Crystal record: Sc4MoWO12 (Amm2)

This crystal was built from La2MoO6 (I-42m) by replacing La by Sc, then replacing 50% of the Mo by W in an ordered pattern.

How was it computed?
HSE06: hybrid DFT (VASP), gave the structure
r2SCAN: meta-GGA DFT (VASP), relaxed for itself
PET-OMAD-S: machine-learned potential, relaxed for itself

Computing times, on virtual CPUs of a shared Intel Xeon server
Method | k-points | One run
HSE06 (VASP) | 3×3×3 | 23 min on 16 CPUs
r2SCAN (VASP) | 4×4×4 | 7.1 min on 2 CPUs
MGGAC (VASP) | 4×4×4 | 5.5 min on 2 CPUs
mBJ (VASP) | 4×4×4 | 37 min on 2 CPUs
DD-r2SCANH (VASP) | 2×2×2 | 5.4 min on 12 CPUs
PET-OMAD-S | n/a | under 1 s on 1 CPU
One run is the wall time to compute the 18-atom cell from scratch, at fixed geometry with those k-points, plus any analysis of its bands, orbitals and charges, which differs between methods. One run of DD-r2SCANH (VASP) leaves out the run for its permittivity. Semilocal runs correct the energies, forces and stresses of HSE06 (VASP) for a coarse k-mesh, and a single run's time leaves them out.

A machine-learned potential finds that this structure, once disturbed, distorts and gains at least 56 meV per atom. Spin-orbit coupling is left out of the properties listed below, though the crystal holds W. The HSE06 k-mesh is coarse, which can put its gap about 0.05 eV off.

Where are the atoms?
The crystal is orthorhombic (Amm2). Its primitive cell in fractional coordinates:
a, b, c = 5.484, 5.484, 7.802 Å; α, β, γ = 69.42°, 90°, 90°
O 0.7499 0.4996 0.5
O 0.2501 0.0004 0.5
O 0.7499 0.0004 0.5
O 0.2501 0.4996 0.5
O 0.7468 0.9244 0.1513
O 0.2489 0.4254 0.1491
O 0 0.3289 0.8488
O 0.5 0.8256 0.8509
O 0.2532 0.9244 0.1513
O 0.7511 0.4254 0.1491
O 0 0.8223 0.8488
O 0.5 0.3235 0.8509
W 0 0 0
Mo 0.5 0.5 0
Sc 0 0.6888 0.6224
Sc 0.5 0.1888 0.6224
Sc 0.5 0.8112 0.3776
Sc 0 0.3112 0.3776

What is known of its stability?
At 0 K, PET-OMAD-S finds it unstable, with imaginary vibration at the zone centre (down to 80i cm⁻¹).

What does the calculation predict?
Property | HSE06 | r2SCAN | PET-OMAD-S
Band gap (eV) | 4.67 | 3.48 | n/a
Volume per atom (Å³) | 12.20 | 12.25 | 12.03
Harmonic-mean electron mass (m_e) | n/a | 2.506 | n/a

In HSE06 the gap is indirect; the valence edge is mainly O p.